Pd2CuGa (P4/mmm)

Pd2CuGa was built from Pt2CuGa (P4/mmm) by replacing Pt by Pd.

How was it computed?
Our DFT code relaxed the cell in r2SCAN, with our DFT code's soft PAW datasets, plane waves to 500 eV, Gaussian smearing of 0.1 eV. That geometry also served for RPA@r2SCAN (VASP). A copy was also relaxed with the hybrid HSE06 (our DFT code) and PBEsol (our DFT code).

Computing times, on virtual CPUs of a shared AMD EPYC server
Method | k-points | One run
r2SCAN (our DFT code) | 10×10×11 | 37 s on 1 CPU
r2SCAN (GPAW) | 10×10×11 | not given
PBEsol (our DFT code) | 10×10×11 | 23 s on 1 CPU
mBEEF (VASP) | 10×10×11 | not given
r2SCAN (our DFT code, second run) | 10×10×11 | 93 s on 1 CPU
HSE06 (our DFT code) | 8×8×9 | 42 s on 4 CPUs
RPA@r2SCAN (VASP) | n/a | not given
PBEsol+DMFT (w2dynamics) | 18×16×16 | not given
One run is the wall time to compute the 4-atom cell from scratch, at fixed geometry with those k-points, plus any analysis of its bands, orbitals and charges, which differs between methods. The RPA's time for a cell covers about twenty starts of its program, on the primitive cell and several k-meshes, which count as one run. DMFT's k-points and times are for primitive cells, which can have fewer atoms, and one run covers its bands and all the iterations of its loop.

The RPA's numerical error is about 5 meV per atom in a crystal with a clear gap and 15 in one without, or at times three times that, so it doesn't resolve smaller differences. HSE06 tends to make a metal's bands too wide and its moments too large, so a GGA is often nearer to measurement. The density of states is a broadened average over interpolated bands, and can be 20% or more from the value at the Fermi level itself.

Where are the atoms?
The crystal is tetragonal (P4/mmm). Its primitive cell in extended XYZ format, in Å:
4
Lattice="3.9833 0 0 0 3.9833 0 0 0 3.4658" pbc="T T T"
Cu 0 0 0
Ga 1.992 1.992 0
Pd 1.992 0 1.733
Pd 0 1.992 1.733

What does the calculation predict?
Property | Method and value
Formation energy (eV/atom) | r2SCAN gives −0.484, HSE06 gives −0.634, PBEsol gives −0.498, RPA@r2SCAN gives −0.529
Volume per atom (Å³) | r2SCAN gives 13.75, HSE06 gives 13.90, PBEsol gives 13.53
Bulk modulus (GPa) | HSE06 gives 158, PBEsol gives 181
Density of states at E_F (states/eV per atom) | r2SCAN gives 0.18, HSE06 gives 0.15, PBEsol gives 0.18
Shear modulus (GPa) | HSE06 gives 60, PBEsol gives 70
Debye temperature from elasticity (K) | HSE06 gives 334, PBEsol gives 360
Highest phonon at Γ (cm⁻¹) | HSE06 gives 221, PBEsol gives 232

It has no band gap in r2SCAN. It has none in HSE06 either. Dynamical mean-field theory (PBEsol+DMFT in w2dynamics; U = 5.1 eV and J = 0.7 eV on Pd d) describes the paramagnet at 600 K. Such results depend on U and J. The paramagnet is a Fermi liquid. It has a mass enhancement of 1.0 and no large unscreened d moment.

What is known of its stability?
At 0 K, PBEsol finds no imaginary vibration at the zone centre, though the machine-learned potential PET-OMat-S finds a vibration that is very soft or unstable.